Relaxed structures: Ta3Mn

Films of Ta3Mn with (110) faces were cut to different thicknesses. Each has the bulk's composition, and bare surfaces. The in-plane lattice was held at the bulk's, and all atoms relaxed.

The (110) surface of Ta3Mn (P4/mmm), 4.4 Å film, relaxed in r2SCAN:
8
Lattice="6.6181 0 0 0 4.4191 0 0 0 15.204" pbc="T T F"
Ta 1.89 0 6.513
Ta 4.729 0 6.513
Ta 0 2.21 6.741
Mn 3.309 2.21 6.748
Ta 0 0 8.463
Mn 3.309 0 8.456
Ta 1.89 2.21 8.691
Ta 4.729 2.21 8.691

The (110) surface of Ta3Mn (P4/mmm), 4.4 Å film, relaxed in PBEsol:
8
Lattice="6.5097 0 0 0 4.4072 0 0 0 15.204" pbc="T T F"
Ta 1.775 0 6.571
Ta 4.734 0 6.571
Ta 0 2.204 6.572
Mn 3.255 2.204 6.749
Mn 3.255 0 8.455
Ta 0 0 8.632
Ta 1.775 2.204 8.633
Ta 4.734 2.204 8.633

The (110) surface of Ta3Mn (P4/mmm), 6.6 Å film, relaxed in r2SCAN:
12
Lattice="6.6181 0 0 0 4.4191 0 0 0 17.408" pbc="T T F"
Ta 1.835 0 6.523
Ta 4.783 0 6.523
Ta 0 2.21 6.48
Mn 3.309 2.21 6.719
Ta 0 0 8.704
Mn 3.309 0 8.704
Ta 1.771 2.21 8.704
Ta 4.847 2.21 8.704
Mn 3.309 2.21 10.689
Ta 1.835 0 10.885
Ta 4.783 0 10.885
Ta 0 2.21 10.928

The (110) surface of Ta3Mn (P4/mmm), 6.6 Å film, relaxed in PBEsol:
12
Lattice="6.5097 0 0 0 4.4072 0 0 0 17.408" pbc="T T F"
Ta 1.789 0 6.53
Ta 4.721 0 6.53
Ta 0 2.204 6.483
Mn 3.255 2.204 6.732
Ta 0 0 8.704
Mn 3.255 0 8.704
Ta 1.721 2.204 8.704
Ta 4.789 2.204 8.704
Mn 3.255 2.204 10.676
Ta 1.789 0 10.878
Ta 4.721 0 10.878
Ta 0 2.204 10.925

The (110) surface of Ta3Mn (P4/mmm), 8.8 Å film, relaxed in r2SCAN:
16
Lattice="6.6181 0 0 0 4.4191 0 0 0 19.612" pbc="T T F"
Ta 1.843 0 6.529
Ta 4.775 0 6.529
Ta 0 2.21 6.556
Mn 3.309 2.21 6.755
Ta 0 0 8.648
Mn 3.309 0 8.674
Ta 1.794 2.21 8.702
Ta 4.824 2.21 8.702
Ta 1.794 0 10.91
Ta 4.824 0 10.91
Mn 3.309 2.21 10.938
Ta 0 2.21 10.964
Mn 3.309 0 12.857
Ta 0 0 13.056
Ta 1.843 2.21 13.083
Ta 4.775 2.21 13.083

The (110) surface of Ta3Mn (P4/mmm), 8.8 Å film, relaxed in PBEsol:
16
Lattice="6.5097 0 0 0 4.4072 0 0 0 19.612" pbc="T T F"
Ta 1.794 0 6.545
Ta 4.715 0 6.545
Ta 0 2.204 6.546
Mn 3.255 2.204 6.764
Ta 0 0 8.662
Mn 3.255 0 8.67
Ta 1.746 2.204 8.704
Ta 4.763 2.204 8.704
Ta 1.746 0 10.908
Ta 4.763 0 10.908
Ta 0 2.204 10.95
Mn 3.255 2.204 10.942
Mn 3.255 0 12.848
Ta 0 0 13.066
Ta 1.794 2.204 13.067
Ta 4.715 2.204 13.067
